Crystal record: TaVPt2Al2 (P-4m2)

This crystal was built from TaPtAl (F-43m) by replacing 50% of the Ta by V in an ordered pattern.

Structure relaxed by r2SCAN in our DFT code. Also run on that structure: the hybrid HSE06 (Quantum ESPRESSO). Relaxed separately: PBEsol (GPAW) and the hybrid HSEsol+SOC (our DFT code).

Computing times, on virtual CPUs of a shared AMD EPYC server
Method | k-points | One run
r2SCAN (our DFT code) | 6×6×5 | not given
r2SCAN (GPAW) | 6×6×5 | 2.1 min on 2 CPUs
PBEsol (GPAW) | 6×6×5 | 52 s on 2 CPUs
SCAN (GPAW) | 6×6×5 | 3 min on 1 CPU
HSE06 (Quantum ESPRESSO) | 4×4×3 | not given
HSEsol+SOC (our DFT code) | 4×4×3 | not given
PBEsol+DMFT (w2dynamics) | 10×10×8 | not given
One run is the wall time to compute the 6-atom cell from scratch, at fixed geometry with those k-points, plus any analysis of its bands, orbitals and charges, which differs between methods. Semilocal runs correct the energies, forces and stresses of HSEsol+SOC (our DFT code) for a coarse k-mesh, and a single run's time leaves them out. DMFT's k-points and times are for primitive cells, which can have fewer atoms, and one run covers its bands and all the iterations of its loop.

HSEsol is HSE06's screened hybrid on PBEsol in place of PBE.

The crystal is tetragonal, P-4m2 (No. 115), with a = 4.209 Å, c = 5.944 Å. Its sites are Al 1d (0, 0, 1/2), 1b (1/2, 1/2, 0); V 1a (0, 0, 0); Ta 1c (1/2, 1/2, 1/2); Pt 2g (0, 1/2, 0.244).

Property | Method and value
Band gap (eV) | r2SCAN gives 0.24, HSE06 gives 0.52, PBEsol gives 0.00, HSEsol+SOC gives 0.62
Formation energy (eV/atom) | r2SCAN gives −0.694, PBEsol gives −0.551
Volume per atom (Å³) | r2SCAN gives 17.56, PBEsol gives 17.41, HSEsol+SOC gives 17.05
Bulk modulus (GPa) | PBEsol gives 176
Harmonic-mean electron mass (m_e) | HSEsol+SOC gives 0.275
Harmonic-mean hole mass (m_e) | HSEsol+SOC gives 0.24
Shear modulus (GPa) | PBEsol gives 73
Debye temperature from elasticity (K) | PBEsol gives 335
Highest TO phonon at Γ (cm⁻¹) | r2SCAN gives 345, PBEsol gives 340

The r2SCAN gap is so narrow that the bands may be crossed or inverted. The machine-learned potential MACE-MPA-0 disagrees on the shear modulus, giving 33 GPa. SCAN in the program GPAW disagrees on the formation energy, giving −0.905 eV/atom. Dynamical mean-field theory (PBEsol+DMFT in w2dynamics; U = 4.9 eV and J = 0.64 eV on V d) describes the paramagnet at 600 K. Such results depend on U and J. The paramagnet is a semimetal, or has a gap too narrow to survive at this temperature. It has no large unscreened d moment.

At 0 K, r2SCAN finds no imaginary vibration at the zone centre.